Computed properties of Nb2TaSiGe5 (C2)

This crystal was built from Nb2WSi6 (C222) by replacing 83.3% of the Si by Ge in an ordered pattern, then replacing W by Ta.

Our DFT code relaxed the cell in r2SCAN, with our DFT code's soft PAW datasets, plane waves to 500 eV, Gaussian smearing of 0.1 eV. A copy was also relaxed with the hybrid HSE06 (our DFT code), PBEsol (our DFT code) and the machine-learned potential PET-MAD-S 1.6.

Computing times, on virtual CPUs of a shared AMD EPYC server
Method | k-points | One run
r2SCAN (our DFT code) | 7×7×5 | 2.3 min on 1 CPU
PBEsol (our DFT code) | 7×7×5 | 72 s on 1 CPU
MVS (VASP) | 7×7×5 | not given
LAK (VASP) | 7×7×5 | not given
HSE06 (our DFT code) | 7×7×5 | 91 s on 6 CPUs
PET-MAD-S 1.6 | n/a | under 1 s on 1 CPU
One run is the wall time to compute the 9-atom cell from scratch, at fixed geometry with those k-points, plus any analysis of its bands, orbitals and charges, which differs between methods.

HSE06 tends to make a metal's bands too wide and its moments too large, so a GGA is often nearer to measurement. The density of states is a broadened average over interpolated bands, and can be 20% or more from the value at the Fermi level itself.

The crystal is monoclinic (C2). Its primitive cell in extended XYZ format, in Å:
9
Lattice="2.4729 -4.2823 -0.0017 2.4729 4.2823 -0.0017 -0.0048 0 6.7329" pbc="T T T"
Ge 2.473 -1.387 -0.002
Ge 3.68 -0.706 2.252
Ge 1.275 0.722 2.219
Ge 3.666 0.722 4.51
Ge 1.261 -0.706 4.478
Si 2.473 1.373 -0.002
Nb 1.246 2.134 4.518
Nb 3.695 2.134 2.211
Ta 2.473 4.278 -0.002

At 0 K, PBEsol finds no imaginary vibration at the zone centre.

Property | r2SCAN | HSE06 | PBEsol | PET-MAD-S 1.6
Formation energy (eV/atom) | −0.314 | −0.400 | −0.437 | −0.314
Volume per atom (Å³) | 15.84 | 15.70 | 15.59 | 15.79
Bulk modulus (GPa) | 162 | n/a | 166 | 145
Density of states at E_F (states/eV per atom) | 0.36 | 0.31 | 0.39 | n/a
Shear modulus (GPa) | 122 | n/a | 122 | 122
Debye temperature from elasticity (K) | 487 | n/a | 486 | 484
Highest phonon at Γ (cm⁻¹) | n/a | n/a | 353 | 332

It has no band gap in r2SCAN, and the states at the Fermi level are mainly Nb d and Ta d. It has none in HSE06 either.